Relaxed structures: InGaS2

A second layer was laid on a sheet of InGaS2, in different stackings. The atoms and the in-plane lattice relaxed, and the threefold axis kept the layers from sliding.

A sheet of InGaS2, relaxed in r2SCAN+D3(BJ) (VASP):
4
Lattice="3.7107 0 0 -1.8553 3.2135 0 0 0 17.8987" pbc="T T F"
S 0 2.142 6.505
Ga 1.855 1.071 7.525
In 1.855 1.071 10.144
S 0 2.142 11.405

A sheet of InGaS2, relaxed in rev-vdW-DF2 (VASP):
4
Lattice="3.7306 0 0 -1.8653 3.2308 0 0 0 17.8987" pbc="T T F"
S 0 2.154 6.478
Ga 1.865 1.077 7.519
In 1.865 1.077 10.152
S 0 2.154 11.431

A sheet of InGaS2, two layers, parallel, S over S, relaxed in r2SCAN+D3(BJ) (VASP):
8
Lattice="3.708 0 0 -1.854 3.2112 0 0 0 26.538" pbc="T T F"
S 1.854 1.07 6.492
Ga 0 0 7.513
In 0 0 10.131
S 1.854 1.07 11.393
S 1.854 1.07 15.148
Ga 0 0 16.167
In 0 0 18.785
S 1.854 1.07 20.047

A sheet of InGaS2, two layers, parallel, S over S, relaxed in rev-vdW-DF2 (VASP):
8
Lattice="3.7302 0 0 -1.8651 3.2305 0 0 0 26.538" pbc="T T F"
S 1.865 1.077 6.474
Ga 0 0 7.516
In 0 0 10.148
S 1.865 1.077 11.43
S 1.865 1.077 15.109
Ga 0 0 16.151
In 0 0 18.783
S 1.865 1.077 20.063

A sheet of InGaS2, two layers, parallel, S over a hollow, relaxed in r2SCAN+D3(BJ) (VASP):
8
Lattice="3.7113 0 0 -1.8556 3.2141 0 0 0 25.838" pbc="T T F"
S 1.856 1.071 6.446
Ga 0 0 7.465
In 0 0 10.085
S 1.856 1.071 11.343
S 0 2.143 14.497
Ga 1.856 1.071 15.515
In 1.856 1.071 18.132
S 0 2.143 19.392

A sheet of InGaS2, two layers, parallel, S over a hollow, relaxed in rev-vdW-DF2 (VASP):
8
Lattice="3.7345 0 0 -1.8672 3.2341 0 0 0 25.838" pbc="T T F"
S 1.867 1.078 6.442
Ga 0 0 7.481
In 0 0 10.115
S 1.867 1.078 11.393
S 0 2.156 14.445
Ga 1.867 1.078 15.485
In 1.867 1.078 18.119
S 0 2.156 19.396

A sheet of InGaS2, two layers, turned 180°, S over In, relaxed in r2SCAN+D3(BJ) (VASP):
8
Lattice="3.7111 0 0 -1.8556 3.2139 0 0 0 25.838" pbc="T T F"
S 1.856 1.071 6.442
Ga 0 0 7.461
In 0 0 10.081
S 1.856 1.071 11.339
S 0 0 14.502
Ga 1.856 1.071 15.519
In 1.856 1.071 18.136
S 0 0 19.396

A sheet of InGaS2, two layers, turned 180°, S over In, relaxed in rev-vdW-DF2 (VASP):
8
Lattice="3.7342 0 0 -1.8671 3.2339 0 0 0 25.838" pbc="T T F"
S 1.867 1.078 6.431
Ga 0 0 7.471
In 0 0 10.105
S 1.867 1.078 11.384
S 0 0 14.455
Ga 1.867 1.078 15.495
In 1.867 1.078 18.128
S 0 0 19.406

A sheet of InGaS2, two layers, turned 180°, S over a hollow, relaxed in r2SCAN+D3(BJ) (VASP):
8
Lattice="3.7127 0 0 -1.8564 3.2153 0 0 0 25.838" pbc="T T F"
S 1.856 1.072 6.486
Ga 0 0 7.505
In 0 0 10.122
S 1.856 1.072 11.378
S 0 2.144 14.461
Ga 0 0 15.476
In 0 0 18.094
S 0 2.144 19.354

A sheet of InGaS2, two layers, turned 180°, S over a hollow, relaxed in rev-vdW-DF2 (VASP):
8
Lattice="3.7366 0 0 -1.8683 3.236 0 0 0 25.838" pbc="T T F"
S 1.868 1.079 6.483
Ga 0 0 7.521
In 0 0 10.155
S 1.868 1.079 11.431
S 0 2.157 14.407
Ga 0 0 15.445
In 0 0 18.078
S 0 2.157 19.355
